Relaxed structures: Cr4AuGeC2

In Cr4AuGeC2, every Cr atom was replaced by Fe, Mo or W. Each began in the structure of Cr4AuGeC2, and the atoms and the lattice relaxed within its symmetry.

Cr4AuGeC2 (P-6m2), relaxed in LDA (VASP):
{"group": "P-6m2", "cell": {"a": 2.859, "c": 12.322}, "sites": [["Au", "1e", "2/3", "1/3", 0], ["C", "2h", "1/3", "2/3", 0.2597], ["Cr", "2g", 0, 0, 0.1807], ["Cr", "2i", "2/3", "1/3", 0.3445], ["Ge", "1b", 0, 0, 0.5]]}

Cr4AuGeC2 (P-6m2), relaxed in rMS-RPBEl (VASP):
{"group": "P-6m2", "cell": {"a": 2.895, "c": 12.5}, "sites": [["Au", "1e", "2/3", "1/3", 0], ["C", "2h", "1/3", "2/3", 0.2595], ["Cr", "2g", 0, 0, 0.1809], ["Cr", "2i", "2/3", "1/3", 0.3449], ["Ge", "1b", 0, 0, 0.5]]}

Cr4AuGeC2 (P-6m2), relaxed in HSE06 (our DFT code):
{"group": "P-6m2", "cell": {"a": 2.865, "c": 12.501}, "sites": [["Au", "1e", "2/3", "1/3", 0], ["C", "2h", "1/3", "2/3", 0.2621], ["Cr", "2g", 0, 0, 0.1863], ["Cr", "2i", "2/3", "1/3", 0.349], ["Ge", "1b", 0, 0, 0.5]]}

Cr4AuGeC2 (P-6m2), relaxed in HISS (our DFT code):
{"group": "P-6m2", "cell": {"a": 2.848, "c": 12.506}, "sites": [["Au", "1e", "2/3", "1/3", 0], ["C", "2h", "1/3", "2/3", 0.2633], ["Cr", "2g", 0, 0, 0.1885], ["Cr", "2i", "2/3", "1/3", 0.3511], ["Ge", "1b", 0, 0, 0.5]]}

Fe4AuGeC2 (P-6m2), spin-polarized, relaxed in LDA (VASP):
{"group": "P-6m2", "cell": {"a": 2.866, "c": 11.815}, "sites": [["Au", "1e", "2/3", "1/3", 0], ["C", "2h", "1/3", "2/3", 0.2602], ["Fe", "2g", 0, 0, 0.184], ["Fe", "2i", "2/3", "1/3", 0.3429], ["Ge", "1b", 0, 0, 0.5]]}

Fe4AuGeC2 (P-6m2), spin-polarized, relaxed in r2SCAN (our DFT code):
{"group": "P-6m2", "cell": {"a": 2.869, "c": 12.398}, "sites": [["Au", "1e", "2/3", "1/3", 0], ["C", "2h", "1/3", "2/3", 0.26], ["Fe", "2g", 0, 0, 0.1816], ["Fe", "2i", "2/3", "1/3", 0.3423], ["Ge", "1b", 0, 0, 0.5]]}

Fe4AuGeC2 (P-6m2), spin-polarized, relaxed in rMS-RPBEl (VASP):
{"group": "P-6m2", "cell": {"a": 2.865, "c": 12.373}, "sites": [["Au", "1e", "2/3", "1/3", 0], ["C", "2h", "1/3", "2/3", 0.2603], ["Fe", "2g", 0, 0, 0.1806], ["Fe", "2i", "2/3", "1/3", 0.3422], ["Ge", "1b", 0, 0, 0.5]]}

Fe4AuGeC2 (P-6m2), spin-polarized, relaxed in HISS (our DFT code) (doubtful):
{"group": "P-6m2", "cell": {"a": 2.974, "c": 12.641}, "sites": [["Au", "1e", "2/3", "1/3", 0], ["C", "2h", "1/3", "2/3", 0.2596], ["Fe", "2g", 0, 0, 0.1757], ["Fe", "2i", "2/3", "1/3", 0.3486], ["Ge", "1b", 0, 0, 0.5]]}

Mo4AuGeC2 (P-6m2), relaxed in LDA (VASP):
{"group": "P-6m2", "cell": {"a": 3.083, "c": 12.804}, "sites": [["Au", "1e", "2/3", "1/3", 0], ["C", "2h", "1/3", "2/3", 0.2574], ["Ge", "1b", 0, 0, 0.5], ["Mo", "2g", 0, 0, 0.1751], ["Mo", "2i", "2/3", "1/3", 0.348]]}

Mo4AuGeC2 (P-6m2), relaxed in rMS-RPBEl (VASP):
{"group": "P-6m2", "cell": {"a": 3.107, "c": 12.962}, "sites": [["Au", "1e", "2/3", "1/3", 0], ["C", "2h", "1/3", "2/3", 0.2573], ["Ge", "1b", 0, 0, 0.5], ["Mo", "2g", 0, 0, 0.1753], ["Mo", "2i", "2/3", "1/3", 0.3475]]}

Mo4AuGeC2 (P-6m2), relaxed in HISS (our DFT code):
{"group": "P-6m2", "cell": {"a": 3.085, "c": 12.869}, "sites": [["Au", "1e", "2/3", "1/3", 0], ["C", "2h", "1/3", "2/3", 0.2589], ["Ge", "1b", 0, 0, 0.5], ["Mo", "2g", 0, 0, 0.1791], ["Mo", "2i", "2/3", "1/3", 0.3495]]}

W4AuGeC2 (P-6m2), relaxed in LDA (VASP):
{"group": "P-6m2", "cell": {"a": 3.104, "c": 12.731}, "sites": [["Au", "1e", "2/3", "1/3", 0], ["C", "2h", "1/3", "2/3", 0.2578], ["Ge", "1b", 0, 0, 0.5], ["W", "2g", 0, 0, 0.1741], ["W", "2i", "2/3", "1/3", 0.3487]]}

W4AuGeC2 (P-6m2), relaxed in r2SCAN (our DFT code):
{"group": "P-6m2", "cell": {"a": 3.142, "c": 12.757}, "sites": [["Au", "1e", "2/3", "1/3", 0], ["C", "2h", "1/3", "2/3", 0.258], ["Ge", "1b", 0, 0, 0.5], ["W", "2g", 0, 0, 0.176], ["W", "2i", "2/3", "1/3", 0.3495]]}

W4AuGeC2 (P-6m2), relaxed in rMS-RPBEl (VASP):
{"group": "P-6m2", "cell": {"a": 3.119, "c": 12.875}, "sites": [["Au", "1e", "2/3", "1/3", 0], ["C", "2h", "1/3", "2/3", 0.2577], ["Ge", "1b", 0, 0, 0.5], ["W", "2g", 0, 0, 0.1741], ["W", "2i", "2/3", "1/3", 0.3481]]}

W4AuGeC2 (P-6m2), relaxed in HSE06 (our DFT code):
{"group": "P-6m2", "cell": {"a": 3.114, "c": 12.868}, "sites": [["Au", "1e", "2/3", "1/3", 0], ["C", "2h", "1/3", "2/3", 0.2589], ["Ge", "1b", 0, 0, 0.5], ["W", "2g", 0, 0, 0.1768], ["W", "2i", "2/3", "1/3", 0.3494]]}

W4AuGeC2 (P-6m2), relaxed in HISS (our DFT code):
{"group": "P-6m2", "cell": {"a": 3.104, "c": 12.802}, "sites": [["Au", "1e", "2/3", "1/3", 0], ["C", "2h", "1/3", "2/3", 0.2593], ["Ge", "1b", 0, 0, 0.5], ["W", "2g", 0, 0, 0.1776], ["W", "2i", "2/3", "1/3", 0.3501]]}

W4AuGeC2 (P-6m2), held on the lattice of Cr4AuGeC2, relaxed in PBEsol (our DFT code):
{"group": "P-6m2", "cell": {"a": 2.877, "c": 12.433}, "sites": [["Au", "1e", "2/3", "1/3", 0], ["C", "2h", "1/3", "2/3", 0.2585], ["Ge", "1b", 0, 0, 0.5], ["W", "2g", 0, 0, 0.1683], ["W", "2i", "2/3", "1/3", 0.3525]]}

W4AuGeC2 (P-6m2), held on the lattice of Cr4AuGeC2, relaxed in LDA (VASP):
{"group": "P-6m2", "cell": {"a": 2.859, "c": 12.323}, "sites": [["Au", "1e", "2/3", "1/3", 0], ["C", "2h", "1/3", "2/3", 0.2586], ["Ge", "1b", 0, 0, 0.5], ["W", "2g", 0, 0, 0.1679], ["W", "2i", "2/3", "1/3", 0.3533]]}

W4AuGeC2 (P-6m2), held on the lattice of Cr4AuGeC2, relaxed in r2SCAN (our DFT code):
{"group": "P-6m2", "cell": {"a": 2.898, "c": 12.459}, "sites": [["Au", "1e", "2/3", "1/3", 0], ["C", "2h", "1/3", "2/3", 0.2585], ["Ge", "1b", 0, 0, 0.5], ["W", "2g", 0, 0, 0.1693], ["W", "2i", "2/3", "1/3", 0.3527]]}

W4AuGeC2 (P-6m2), held on the lattice of Cr4AuGeC2, relaxed in rMS-RPBEl (VASP):
{"group": "P-6m2", "cell": {"a": 2.895, "c": 12.5}, "sites": [["Au", "1e", "2/3", "1/3", 0], ["C", "2h", "1/3", "2/3", 0.2584], ["Ge", "1b", 0, 0, 0.5], ["W", "2g", 0, 0, 0.1682], ["W", "2i", "2/3", "1/3", 0.3526]]}

W4AuGeC2 (P-6m2), held on the lattice of Cr4AuGeC2, relaxed in HISS (our DFT code):
{"group": "P-6m2", "cell": {"a": 2.848, "c": 12.507}, "sites": [["Au", "1e", "2/3", "1/3", 0], ["C", "2h", "1/3", "2/3", 0.2594], ["Ge", "1b", 0, 0, 0.5], ["W", "2g", 0, 0, 0.1698], ["W", "2i", "2/3", "1/3", 0.3532]]}
